Ba5ZrV4O15 (P1)

The starting structure is that of Sr5ZrTi4O15 (R-3m), with Ti replaced by V, and Sr replaced by Ba.

VASP relaxed the atoms and the lattice in PBE+U, with PBE PAW potentials (O, V_pv, Zr_sv, Ba_sv_GW), a 520 eV cutoff, Gaussian smearing of 0.05 eV, U = 3.25 eV on V d and 5×5×5 k-points along the computed cell's own vectors. r2SCAN was run once at that geometry, with no U, from the same starting spins. The spins are collinear and spin–orbit coupling is left out, so no moment has an orbital part. An atom's moment is the part within a sphere round it, so the atoms' moments needn't add up to the cell's. In a test, such moments on V to Ni lay typically 0.2 to 0.4 μB from measured ordered moments. In a test, a search of spin orders like the one below ended with antiparallel spins for three in four known antiferromagnets, and with parallel ones for seven in eight ferromagnets.

Computing times, on virtual CPUs of a shared Intel Xeon server
Method | k-points | Work | Runs | Total CPU time
PBE+U (VASP) | 5×5×5 | 1 cell of 25 atoms, relaxed | 19 | 46 h
r2SCAN (VASP) | 5×5×5 | 1 cell of 25 atoms, fixed geometry | 1 | 5.6 h
A total includes any relaxation, mostly from another method's geometry, and further runs for band edges, spin states, other properties or references, whose cells and meshes can differ.

The PBE+U formation energy is against the pure elements, each relaxed by the same method but with no U on V. It includes the fitted corrections of Wang et al. (2021) that the Materials Project uses: −0.687 eV for each O and −1.700 eV for each V. In a test on known compounds, such values lay typically 0.05 eV per atom from measured enthalpies, and over 0.18 in one case of ten. It doesn't show whether the crystal is stable against other compounds.

The crystal is triclinic (P1). Its 25-atom cell in POSCAR format:
Ba5ZrV4O15
1.0
-2.8437 4.9718 0.0281
2.8845 4.9954 -0.0028
-2.8079 -1.7028 -11.7077
O V Zr Ba
15 4 1 5
Direct
0.4247 0.7071 0.2983
0.5998 0.299 0.6991
0.0029 0.503 0.4993
0.7888 0.8936 0.1084
0.1991 0.0984 0.8963
0.403 0.2064 0.3031
0.6187 0.7691 0.6928
0.9842 0.032 0.5071
0.7923 0.4083 0.1034
0.1994 0.5876 0.8971
0.9272 0.7049 0.3074
0.1182 0.2844 0.7021
0.4844 0.5161 0.497
0.3041 0.898 0.1048
0.6792 0.0963 0.8928
0.3917 0.2066 0.7977
0.795 0.3989 0.5999
0.2007 0.5848 0.4014
0.593 0.8029 0.2032
0.9985 0.0018 0.0003
0.8999 0.203 0.3055
0.0985 0.7966 0.6955
0.5012 0.0004 0.5013
0.2959 0.4025 0.1053
0.6966 0.5957 0.8951

Spin moments in μB, in the same order of atoms:
PBE+U: −0.05 0.01 0.01 −0.03 0.00 0.01 −0.04 −0.04 0.00 0.00 −0.04 −0.04 −0.03 0.00 −0.03 1.01 1.02 1.02 1.01 0.01 0.00 0.00 0.00 0.00 0.00
r2SCAN: −0.06 0.02 0.02 −0.03 0.01 0.00 −0.04 −0.05 0.01 0.00 −0.05 −0.05 −0.04 0.00 −0.04 1.01 1.00 1.01 0.99 0.02 0.00 0.00 0.00 0.00 0.00

Net spin moment of the 25-atom cell: PBE+U gives 4.00 μB, r2SCAN gives 4.01 μB
Formation energy: PBE+U gives −3.060 eV/atom
Volume: PBE+U gives 13.38 Å³ per atom

In PBE+U the state given has parallel spins, and a gap at the computed k-points. Its spins started with sizes of 3 μB on V. The crystal was first relaxed from a start with parallel spins, and two other patterns of signs were then tried at that geometry. The first state was taken further. The nearest other had antiparallel spins that cancel, and lay 2 meV per atom of V above it. So small a difference leaves the true order open. While the symmetry was kept, the lowest of these states had partly filled d levels and no gap. So it was relaxed again with no symmetry, which lets the d orbitals fill otherwise. That lowered it by 39 meV per atom, and gave the structure and values here. The orders weren't compared again. Any distortions of under 0.02 Å were then averaged out. The crystal started in the space group R-3m and ended in P1. That change may belong to this one state at 0 K, and need not be seen in a sample.